Relaxed structures: C2HgN2S2

Hydrostatic pressure was applied to C2HgN2S2. The atoms and the lattice relaxed at each pressure.

C2HgN2S2 (C2/m), relaxed in rVV10 (our DFT code):
{"group": "C2/m", "cell": {"a": 10.89, "b": 3.991, "c": 6.366, "beta": 93.7}, "sites": [["C", "4i", 0.2359, 0.5, 0.7732], ["Hg", "2a", 0, 0, 0], ["N", "4i", 0.1387, 0.5, 0.8448], ["S", "4i", 0.1292, 0, 0.3347]]}

C2HgN2S2 (C2/m), relaxed in r2SCAN+D3(BJ) (our DFT code):
{"group": "C2/m", "cell": {"a": 10.767, "b": 3.977, "c": 6.365, "beta": 94.37}, "sites": [["C", "4i", 0.2349, 0.5, 0.7777], ["Hg", "2a", 0, 0, 0], ["N", "4i", 0.1375, 0.5, 0.8475], ["S", "4i", 0.1303, 0, 0.3286]]}

C2HgN2S2 (C2/m), relaxed in optPBE-vdW (VASP):
{"group": "C2/m", "cell": {"a": 11.022, "b": 4.064, "c": 6.509, "beta": 93.97}, "sites": [["C", "4i", 0.2386, 0.5, 0.7753], ["Hg", "2a", 0, 0, 0], ["N", "4i", 0.1416, 0.5, 0.8414], ["S", "4i", 0.1274, 0, 0.3267]]}

C2HgN2S2 (C2/m), relaxed in LDA (VASP):
{"group": "C2/m", "cell": {"a": 10.437, "b": 3.804, "c": 6.176, "beta": 92.15}, "sites": [["C", "4i", 0.2328, 0.5, 0.7758], ["Hg", "2a", 0, 0, 0], ["N", "4i", 0.1329, 0.5, 0.8591], ["S", "4i", 0.1303, 0, 0.3423]]}

C2HgN2S2 (C2/m), relaxed in r2SCAN+rVV10+SOC (our DFT code):
{"group": "C2/m", "cell": {"a": 10.742, "b": 3.95, "c": 6.331, "beta": 94.33}, "sites": [["C", "4i", 0.2352, 0.5, 0.7774], ["Hg", "2a", 0, 0, 0], ["N", "4i", 0.1376, 0.5, 0.8481], ["S", "4i", 0.1296, 0, 0.3299]]}

C2HgN2S2 (C2/m), at 0.5 GPa, relaxed in HSE06+D3 (VASP):
{"group": "C2/m", "cell": {"a": 10.835, "b": 3.992, "c": 6.421, "beta": 93.95}, "sites": [["C", "4i", 0.2377, 0.5, 0.7772], ["Hg", "2a", 0, 0, 0], ["N", "4i", 0.1401, 0.5, 0.8436], ["S", "4i", 0.1272, 0, 0.3243]]}

C2HgN2S2 (C2/m), at 0.5 GPa, relaxed in rVV10 (our DFT code):
{"group": "C2/m", "cell": {"a": 10.845, "b": 3.94, "c": 6.278, "beta": 92.87}, "sites": [["C", "4i", 0.2374, 0.5, 0.7711], ["Hg", "2a", 0, 0, 0], ["N", "4i", 0.1396, 0.5, 0.8454], ["S", "4i", 0.1269, 0, 0.3398]]}

C2HgN2S2 (C2/m), at 0.5 GPa, relaxed in r2SCAN+D3(BJ) (our DFT code):
{"group": "C2/m", "cell": {"a": 10.724, "b": 3.928, "c": 6.269, "beta": 93.72}, "sites": [["C", "4i", 0.2361, 0.5, 0.7751], ["Hg", "2a", 0, 0, 0], ["N", "4i", 0.1382, 0.5, 0.8474], ["S", "4i", 0.1285, 0, 0.3341]]}

C2HgN2S2 (C2/m), at 0.5 GPa, relaxed in optPBE-vdW (VASP):
{"group": "C2/m", "cell": {"a": 10.972, "b": 3.998, "c": 6.405, "beta": 93.37}, "sites": [["C", "4i", 0.2394, 0.5, 0.7728], ["Hg", "2a", 0, 0, 0], ["N", "4i", 0.142, 0.5, 0.8416], ["S", "4i", 0.1261, 0, 0.3321]]}

C2HgN2S2 (C2/m), at 1 GPa, relaxed in HSE06+D3 (VASP):
{"group": "C2/m", "cell": {"a": 10.788, "b": 3.939, "c": 6.323, "beta": 93.33}, "sites": [["C", "4i", 0.2385, 0.5, 0.7747], ["Hg", "2a", 0, 0, 0], ["N", "4i", 0.1406, 0.5, 0.8436], ["S", "4i", 0.1256, 0, 0.3296]]}

C2HgN2S2 (C2/m), at 1 GPa, relaxed in rVV10 (our DFT code):
{"group": "C2/m", "cell": {"a": 10.808, "b": 3.895, "c": 6.215, "beta": 92.39}, "sites": [["C", "4i", 0.2382, 0.5, 0.7695], ["Hg", "2a", 0, 0, 0], ["N", "4i", 0.1402, 0.5, 0.8461], ["S", "4i", 0.1257, 0, 0.3437]]}

C2HgN2S2 (C2/m), at 1 GPa, relaxed in r2SCAN+D3(BJ) (our DFT code):
{"group": "C2/m", "cell": {"a": 10.692, "b": 3.886, "c": 6.198, "beta": 93.28}, "sites": [["C", "4i", 0.2369, 0.5, 0.7732], ["Hg", "2a", 0, 0, 0], ["N", "4i", 0.1388, 0.5, 0.8476], ["S", "4i", 0.1273, 0, 0.3382]]}

C2HgN2S2 (C2/m), at 1 GPa, relaxed in optPBE-vdW (VASP):
{"group": "C2/m", "cell": {"a": 10.927, "b": 3.945, "c": 6.327, "beta": 92.98}, "sites": [["C", "4i", 0.2398, 0.5, 0.7711], ["Hg", "2a", 0, 0, 0], ["N", "4i", 0.142, 0.5, 0.8421], ["S", "4i", 0.1253, 0, 0.3364]]}

C2HgN2S2 (C2/m), at 1.5 GPa, relaxed in HSE06+D3 (VASP):
{"group": "C2/m", "cell": {"a": 10.752, "b": 3.895, "c": 6.249, "beta": 92.96}, "sites": [["C", "4i", 0.2391, 0.5, 0.7727], ["Hg", "2a", 0, 0, 0], ["N", "4i", 0.1409, 0.5, 0.8438], ["S", "4i", 0.1247, 0, 0.3338]]}

C2HgN2S2 (C2/m), at 1.5 GPa, relaxed in rVV10 (our DFT code):
{"group": "C2/m", "cell": {"a": 10.775, "b": 3.857, "c": 6.164, "beta": 92.07}, "sites": [["C", "4i", 0.2387, 0.5, 0.7684], ["Hg", "2a", 0, 0, 0], ["N", "4i", 0.1405, 0.5, 0.8469], ["S", "4i", 0.1249, 0, 0.3469]]}

C2HgN2S2 (C2/m), at 1.5 GPa, relaxed in r2SCAN+D3(BJ) (our DFT code):
{"group": "C2/m", "cell": {"a": 10.665, "b": 3.848, "c": 6.143, "beta": 92.97}, "sites": [["C", "4i", 0.2376, 0.5, 0.7717], ["Hg", "2a", 0, 0, 0], ["N", "4i", 0.1393, 0.5, 0.8478], ["S", "4i", 0.1264, 0, 0.3416]]}

C2HgN2S2 (C2/m), at 1.5 GPa, relaxed in optPBE-vdW (VASP):
{"group": "C2/m", "cell": {"a": 10.886, "b": 3.899, "c": 6.265, "beta": 92.65}, "sites": [["C", "4i", 0.2401, 0.5, 0.7698], ["Hg", "2a", 0, 0, 0], ["N", "4i", 0.1421, 0.5, 0.8429], ["S", "4i", 0.1247, 0, 0.3401]]}

C2HgN2S2 (C2/m), at 2 GPa, relaxed in HSE06+D3 (VASP):
{"group": "C2/m", "cell": {"a": 10.722, "b": 3.857, "c": 6.191, "beta": 92.68}, "sites": [["C", "4i", 0.2397, 0.5, 0.7712], ["Hg", "2a", 0, 0, 0], ["N", "4i", 0.1413, 0.5, 0.844], ["S", "4i", 0.1239, 0, 0.3373]]}

C2HgN2S2 (C2/m), at 2 GPa, relaxed in rVV10 (our DFT code):
{"group": "C2/m", "cell": {"a": 10.744, "b": 3.822, "c": 6.122, "beta": 91.83}, "sites": [["C", "4i", 0.2391, 0.5, 0.7674], ["Hg", "2a", 0, 0, 0], ["N", "4i", 0.1407, 0.5, 0.8478], ["S", "4i", 0.1244, 0, 0.3497]]}

C2HgN2S2 (C2/m), at 2 GPa, relaxed in r2SCAN+D3(BJ) (our DFT code):
{"group": "C2/m", "cell": {"a": 10.641, "b": 3.815, "c": 6.097, "beta": 92.71}, "sites": [["C", "4i", 0.2381, 0.5, 0.7705], ["Hg", "2a", 0, 0, 0], ["N", "4i", 0.1397, 0.5, 0.8482], ["S", "4i", 0.1257, 0, 0.3446]]}

C2HgN2S2 (C2/m), at 2 GPa, relaxed in optPBE-vdW (VASP):
{"group": "C2/m", "cell": {"a": 10.848, "b": 3.859, "c": 6.214, "beta": 92.38}, "sites": [["C", "4i", 0.2404, 0.5, 0.7687], ["Hg", "2a", 0, 0, 0], ["N", "4i", 0.1422, 0.5, 0.8438], ["S", "4i", 0.1243, 0, 0.3432]]}

C2HgN2S2 (C2/m), at 2 GPa, relaxed in LDA (VASP):
{"group": "C2/m", "cell": {"a": 10.31, "b": 3.677, "c": 5.969, "beta": 90.52}, "sites": [["C", "4i", 0.2353, 0.5, 0.7695], ["Hg", "2a", 0, 0, 0], ["N", "4i", 0.1345, 0.5, 0.8618], ["S", "4i", 0.1267, 0, 0.3581]]}

C2HgN2S2 (C2/m), at 2 GPa, relaxed in r2SCAN+rVV10+SOC (our DFT code):
{"group": "C2/m", "cell": {"a": 10.584, "b": 3.79, "c": 6.079, "beta": 92.48}, "sites": [["C", "4i", 0.2376, 0.5, 0.7712], ["Hg", "2a", 0, 0, 0], ["N", "4i", 0.1387, 0.5, 0.8506], ["S", "4i", 0.1256, 0, 0.3455]]}
